Relaxed structures: GaAl4As3Sb2

In GaAl4As3Sb2, every Ga atom was replaced by B or In. Each began in the structure of GaAl4As3Sb2, and the atoms and the lattice relaxed within its symmetry.

InAl4As3Sb2 (R3m), held on the lattice of GaAl4As3Sb2, relaxed in PBEsol (VASP):
{"group": "R3m", "cell": {"a": 4.153, "c": 50.972}, "sites": [["Al", "3a", 0, 0, 0.0005], ["Al", "3a", 0, 0, 0.2032], ["Al", "3a", 0, 0, 0.3954], ["Al", "3a", 0, 0, 0.7992], ["As", "3a", 0, 0, 0.3476], ["As", "3a", 0, 0, 0.5502], ["As", "3a", 0, 0, 0.953], ["In", "3a", 0, 0, 0.6014], ["Sb", "3a", 0, 0, 0.1516], ["Sb", "3a", 0, 0, 0.7479]]}
